Hf3CoBi (P21/m)

Hf3CoBi was derived from Zr3CoBi (P21/m) by replacing Zr by Hf.

We optimised the atoms and lattice with plane-wave r2SCAN in our DFT code, keeping the symmetry. For comparison we relaxed it with the hybrid HSE06 (our DFT code), PBEsol (our DFT code) and the machine-learned potential PET-OMat-S.

Computing times, on virtual CPUs of a shared AMD EPYC server
Method | k-points | One run
r2SCAN (our DFT code) | 5×8×5 | 2.6 min on 2 CPUs
r2SCAN (VASP) | 5×8×5 | not given
PBEsol (our DFT code) | 5×8×5 | 2.1 min on 1 CPU
r2SCAN (our DFT code, second run) | 5×8×5 | 3.2 min on 4 CPUs
HSE06 (our DFT code) | 5×8×5 | 2.1 min on 12 CPUs
PET-OMat-S | n/a | under 1 s on 1 CPU
One run is the wall time to compute the 10-atom cell from scratch, at fixed geometry with those k-points, plus any analysis of its bands, orbitals and charges, which differs between methods.

The properties listed below are for a state with no moment on Co. HSE06 tends to make a metal's bands too wide and its moments too large, so a GGA is often nearer to measurement. The density of states is a broadened average over interpolated bands, and can be 20% or more from the value at the Fermi level itself.

Property | r2SCAN | HSE06 | PBEsol | PET-OMat-S
Formation energy (eV/atom) | −0.237 | −0.169 | −0.293 | −0.246
Volume per atom (Å³) | 20.76 | 20.83 | 20.24 | 21.54
Bulk modulus (GPa) | n/a | n/a | n/a | 74
Density of states at E_F (states/eV per atom) | 0.78 | 0.58 | 0.78 | n/a
Highest phonon at Γ (cm⁻¹) | n/a | n/a | 303 | 264

It has no band gap in r2SCAN. It has none in HSE06 either.

At 0 K, PBEsol finds no imaginary vibration at the zone centre.

The crystal is monoclinic (P21/m). Its primitive cell in fractional coordinates:
a, b, c = 7.64, 3.918, 7.661 Å; α, β, γ = 90°, 115.12°, 90°
Co 0.0747 0.75 0.5872
Co 0.9253 0.25 0.4128
Hf 0.0234 0.75 0.2142
Hf 0.9766 0.25 0.7858
Hf 0.326 0.75 0.9155
Hf 0.674 0.25 0.0845
Hf 0.697 0.75 0.4087
Hf 0.303 0.25 0.5913
Bi 0.6673 0.75 0.7892
Bi 0.3327 0.25 0.2108